Relaxed structures: ScCu2Zn10

One point defect at a time was put into ScCu2Zn10: Cu vacancy; C interstitial. The perfect cell has 26 atoms. Its lattice was held, and the atoms relaxed.

A neutral Cu vacancy in ScCu2Zn10 (P-1), 26-atom cell, relaxed in r2SCAN:
25
Lattice="2.4741 6.1027 0 -2.4741 0 6.1254 7.4223 -6.1027 0" pbc="T T T"
Sc 0 0 0
Sc 4.948 0 0
Cu 3.753 3.033 0.009
Cu 1.237 3.051 0
Zn 2.551 -1.372 1.24
Zn 7.406 -1.338 1.305
Zn 2.476 1.324 1.276
Zn 7.371 1.374 1.277
Zn 4.92 -2.178 2.041
Zn 7.4 -3.932 2.075
Zn 4.974 2.191 2.067
Zn 2.504 3.92 2.091
Zn 1.232 -0.017 3.035
Zn -1.237 0 3.063
Zn 3.711 0 3.063
Zn 6.19 0.017 3.09
Zn 4.918 -3.92 4.034
Zn 2.448 -2.191 4.058
Zn 2.503 2.178 4.085
Zn 0.023 3.932 4.05
Zn 0.051 -1.374 4.849
Zn 4.946 -1.324 4.85
Zn 0.017 1.338 4.82
Zn 4.871 1.372 4.885
Cu 3.669 -3.033 6.116

A neutral Cu vacancy in ScCu2Zn10 (P-1), 26-atom cell, relaxed in PBEsol:
25
Lattice="2.466 6.0706 0 -2.466 0 6.0939 7.3979 -6.0706 0" pbc="T T T"
Sc 0 0 0
Sc 4.932 0 0
Cu 1.233 3.035 0
Cu 3.74 3.015 0.009
Zn 2.547 -1.365 1.232
Zn 7.382 -1.324 1.296
Zn 2.468 1.309 1.266
Zn 7.342 1.367 1.268
Zn 4.903 -2.164 2.026
Zn 4.962 2.178 2.048
Zn 7.376 -3.915 2.061
Zn 2.494 3.902 2.075
Zn -1.233 0 3.047
Zn 1.229 -0.019 3.019
Zn 3.699 0 3.047
Zn 6.169 0.019 3.075
Zn 4.904 -3.902 4.018
Zn 2.436 -2.178 4.046
Zn 0.021 3.915 4.032
Zn 2.495 2.164 4.068
Zn 0.056 -1.367 4.826
Zn 4.93 -1.309 4.828
Zn 0.016 1.324 4.798
Zn 4.851 1.365 4.861
Cu 3.657 -3.015 6.085

A neutral C interstitial in ScCu2Zn10 (P-1), 26-atom cell, relaxed in r2SCAN:
27
Lattice="2.4741 6.1027 0 -2.4741 0 6.1254 7.4223 -6.1027 0" pbc="T T T"
Cu 6.206 -3.051 0
Cu 3.742 -2.962 0.021
C 7.443 0 0
Sc 9.694 -0.013 0.014
Cu 3.732 3.051 0
Zn 2.447 -1.301 1.27
Zn 2.499 1.309 1.269
Zn 7.486 -1.479 1.43
Zn 7.446 1.472 1.432
Zn 4.955 -2.131 2.081
Zn 0.048 2.125 2.098
Zn 4.947 2.183 2.077
Zn 2.512 3.924 2.09
Zn 3.739 -0.007 2.977
Zn -1.224 0.007 3.148
Zn 1.258 0 3.063
Zn 6.206 0 3.063
Zn 4.982 -3.972 4.045
Zn 2.467 -2.125 4.027
Zn 2.477 2.179 4.035
Zn 0.042 3.92 4.049
Zn 4.966 -1.472 4.694
Zn 4.925 1.479 4.696
Zn 0.016 -1.309 4.856
Zn 0.069 1.301 4.855
Sc 2.717 0.013 6.111
Cu -1.227 2.962 6.104

A neutral C interstitial in ScCu2Zn10 (P-1), 26-atom cell, relaxed in PBEsol:
27
Lattice="2.466 6.0706 0 -2.466 0 6.0939 7.3979 -6.0706 0" pbc="T T T"
Cu 3.728 -2.951 0.021
Cu 6.185 -3.035 0
C 7.418 0 0
Sc 9.666 -0.013 0.014
Cu 3.719 3.035 0
Zn 2.44 -1.287 1.259
Zn 2.491 1.303 1.266
Zn 7.461 -1.471 1.422
Zn 7.42 1.463 1.424
Zn 4.939 -2.116 2.068
Zn 0.043 2.11 2.084
Zn 4.934 2.17 2.064
Zn 2.505 3.906 2.078
Zn 1.253 0 3.047
Zn 3.725 -0.006 2.97
Zn 6.185 0 3.047
Zn -1.219 0.006 3.124
Zn 4.966 -3.954 4.026
Zn 2.463 -2.11 4.01
Zn 2.468 2.165 4.016
Zn 0.038 3.9 4.029
Zn 4.951 -1.462 4.67
Zn 4.909 1.471 4.671
Zn 0.016 -1.303 4.828
Zn 0.067 1.287 4.835
Sc 2.705 0.013 6.08
Cu -1.222 2.951 6.073
